Relaxed structures: GaInAsSb

In GaInAsSb, a fraction x of the As atoms was replaced by P. Every composition used one cell of 16 atoms with 4 of these sites, and the atoms and the lattice relaxed.

Ga2In2AsPSb2 (Pm), relaxed in PBE (VASP):
{"group": "Pm", "cell": {"a": 7.13, "b": 4.33, "c": 7.512, "beta": 90.02}, "sites": [["As", "1a", 0.3606, 0, 0.6657], ["Ga", "1a", 0.0104, 0, 0.666], ["Ga", "1b", 0.0248, 0.5, 0.1666], ["In", "1a", 0.4835, 0, 0.3265], ["In", "1b", 0.4829, 0.5, 0.8408], ["P", "1b", 0.3621, 0.5, 0.1677], ["Sb", "1a", 0.8869, 0, 0.3305], ["Sb", "1b", 0.8848, 0.5, 0.8363]]}
